Relaxed structures: GaAlAs2

Films of GaAlAs2 with (010) faces were cut to different thicknesses. Each has the bulk's composition, and bare surfaces. Indices refer to the conventional cell of the ordered crystal (Cm). On the hexagonal axes of the simpler crystal in which Al and Ga aren't told apart, (010) is of the type {11-20}. The in-plane lattice was held at the bulk's, and all atoms relaxed.

GaAlAs2 (Cm), relaxed in r2SCAN (VASP):
{"group": "Cm", "cell": {"a": 14.884, "b": 4.003, "c": 6.923, "beta": 117.7}, "sites": [["Al", "2a", 0.0002, 0, 0.3334], ["Al", "2a", 0.2498, 0, 0.9174], ["As", "2a", 0.063, 0, 0.7296], ["As", "2a", 0.063, 0.5, 0.2302], ["As", "2a", 0.3128, 0, 0.6466], ["As", "2a", 0.3133, 0.5, 0.1455], ["Ga", "2a", 0.2502, 0.5, 0.4161], ["Ga", "2a", 0.4998, 0, 0.8333]]}

The (010) surface of GaAlAs2 (Cm), 4.0 Å film, relaxed in r2SCAN (VASP):
16
Lattice="13.1777 0.0003 0 -0.0016 6.9223 0 0 0 15.0065" pbc="T T F"
As 5.621 1.095 6.296
As 12.244 1.094 6.301
As 2.337 5.821 6.308
As 8.939 5.836 6.285
Al 3.404 0.861 7.204
Ga 10.014 0.87 7.179
Ga 0.112 6.047 7.194
Al 6.713 6.067 7.177
Al 0.125 2.605 7.83
Ga 6.701 2.586 7.812
Ga 3.424 4.331 7.827
Al 9.992 4.322 7.803
As 2.351 2.375 8.721
As 8.927 2.36 8.699
As 5.655 4.555 8.705
As 12.209 4.556 8.71

The (010) surface of GaAlAs2 (Cm), 6.0 Å film, relaxed in r2SCAN (VASP):
24
Lattice="13.1777 0.0003 0 -0.0016 6.9223 0 0 0 17.0131" pbc="T T F"
As 5.727 1.297 6.294
As 12.317 1.297 6.303
As 2.429 5.614 6.297
As 9.024 5.635 6.301
Al 3.45 0.794 6.887
Ga 10.032 0.812 6.886
Ga 0.152 6.119 6.885
Al 6.738 6.122 6.89
Ga 6.447 2.202 8.507
Al 13.03 2.223 8.507
As 2.372 2.306 8.507
As 8.954 2.335 8.507
As 5.666 4.601 8.507
As 12.245 4.603 8.507
Ga 3.149 4.705 8.507
Al 9.729 4.719 8.507
Al 3.45 0.794 10.126
Ga 10.032 0.812 10.127
Ga 0.152 6.119 10.128
Al 6.738 6.122 10.123
As 5.727 1.297 10.719
As 12.317 1.297 10.71
As 2.429 5.614 10.716
As 9.024 5.635 10.712

The (010) surface of GaAlAs2 (Cm), 8.0 Å film, relaxed in r2SCAN (VASP):
32
Lattice="13.1777 0.0003 0 -0.0016 6.9223 0 0 0 19.0196" pbc="T T F"
As 5.736 1.265 6.299
As 12.328 1.253 6.292
As 2.44 5.655 6.304
As 9.03 5.669 6.291
Al 3.49 0.781 7.001
Ga 10.069 0.797 6.976
Ga 0.184 6.125 6.98
Al 6.779 6.143 6.996
Ga 6.499 2.261 8.414
Al 13.079 2.263 8.402
Ga 3.202 4.654 8.416
Al 9.779 4.669 8.401
As 2.389 2.311 8.53
As 8.983 2.325 8.523
As 5.691 4.607 8.533
As 12.267 4.601 8.523
As 5.679 1.139 10.497
As 12.28 1.146 10.486
As 2.394 5.786 10.496
As 8.977 5.773 10.489
Al 3.191 1.208 10.619
Ga 9.792 1.193 10.603
Al 6.489 5.724 10.617
Ga 13.087 5.723 10.606
Al 0.19 2.681 12.024
Ga 6.774 2.664 12.04
Al 10.078 4.243 12.019
Ga 3.48 4.258 12.044
As 2.442 2.208 12.729
As 9.03 2.194 12.715
As 5.738 4.714 12.728
As 12.324 4.727 12.72

The (010) surface of GaAlAs2 (Cm), 10.0 Å film, relaxed in r2SCAN (VASP):
40
Lattice="13.1777 0.0003 0 -0.0016 6.9223 0 0 0 21.0262" pbc="T T F"
As 5.757 1.273 6.309
As 12.346 1.265 6.317
As 2.455 5.643 6.315
As 9.055 5.663 6.314
Al 3.508 0.775 6.978
Ga 10.087 0.797 6.975
Ga 0.203 6.132 6.975
Al 6.797 6.145 6.977
Ga 6.509 2.256 8.441
Al 13.095 2.262 8.438
Ga 3.213 4.655 8.44
Al 9.796 4.675 8.437
As 2.399 2.318 8.49
As 8.99 2.34 8.501
As 5.697 4.594 8.491
As 12.277 4.591 8.498
Al 3.221 1.171 10.513
As 5.7 1.161 10.513
Ga 9.823 1.167 10.513
As 12.302 1.171 10.513
As 2.413 5.755 10.513
Al 6.515 5.751 10.513
As 8.996 5.757 10.513
Ga 13.112 5.755 10.513
As 2.399 2.318 12.537
As 8.99 2.34 12.525
As 5.697 4.594 12.535
As 12.277 4.591 12.528
Ga 6.509 2.256 12.585
Al 13.095 2.262 12.589
Ga 3.213 4.655 12.586
Al 9.796 4.675 12.589
Al 3.508 0.775 14.048
Al 6.797 6.145 14.049
Ga 10.087 0.797 14.051
Ga 0.203 6.132 14.051
As 5.757 1.273 14.717
As 12.346 1.265 14.71
As 2.455 5.643 14.711
As 9.055 5.663 14.713
